Crystal record: BaMgCd4Sb4 (P2/m)

This crystal was derived from BaCaCd4Sb4 (P2/m; itself made from BaCd2P2 by substitution) by replacing Ca by Mg.

PBE: plane-wave DFT, gave the structure
PET-OMat-S: machine-learned potential, relaxed for itself
r2SCAN: meta-GGA DFT, relaxed for itself

Computing times, on virtual CPUs of a shared Intel Xeon (Granite Rapids) server
Method | k-points | One run
PBE | 4×6×4 | 79 s on 1 CPU
r2SCAN | 4×6×4 | 1.7 min on 2 CPUs
PET-OMat-S | n/a | under 1 s on 1 CPU
One run is the wall time to compute the 10-atom cell from scratch, at fixed geometry with those k-points, plus any analysis of its bands, orbitals and charges, which differs between methods.

Property | Method and value
Formation energy (eV/atom) | PBE gives −0.325, PET-OMat-S gives −0.301, r2SCAN gives −0.423
Volume per atom (Å³) | PBE gives 30.45, PET-OMat-S gives 30.57, r2SCAN gives 29.90
Bulk modulus (GPa) | PBE gives 37, PET-OMat-S gives 36
Shear modulus (GPa) | PBE gives 12, PET-OMat-S gives 11
Highest TO phonon at Γ (cm⁻¹) | PBE gives 155, PET-OMat-S gives 147

It has no band gap in PBE.

At 0 K, PBE finds it unstable, with imaginary vibration at the zone centre (down to 39i cm⁻¹).

The crystal is monoclinic (P2/m). Its primitive cell in fractional coordinates:
a, b, c = 7.881, 4.766, 8.108 Å; α, β, γ = 90°, 90.94°, 90°
Mg 0 0 0
Cd 0.3457 0 0.3265
Cd 0.5945 0.5 0.1753
Cd 0.4055 0.5 0.8247
Cd 0.6543 0 0.6735
Sb 0.735 0 0.3214
Sb 0.2176 0.5 0.1328
Sb 0.7824 0.5 0.8672
Sb 0.265 0 0.6786
Ba 0 0.5 0.5

Mg has 6 Sb at 3.12 to 3.37 Å.